Relaxed structures: LiCoO2

In LiCoO2, every O atom was replaced by Se or Te. Each began in the structure of LiCoO2, and the atoms and the lattice relaxed within its symmetry.

LiCoSe2 (R-3m), relaxed in PBE (Quantum ESPRESSO):
{"group": "R-3m", "cell": {"a": 3.592, "c": 18.307}, "sites": [["Co", "3b", 0, 0, 0.5], ["Li", "3a", 0, 0, 0], ["Se", "6c", 0, 0, 0.2342]]}
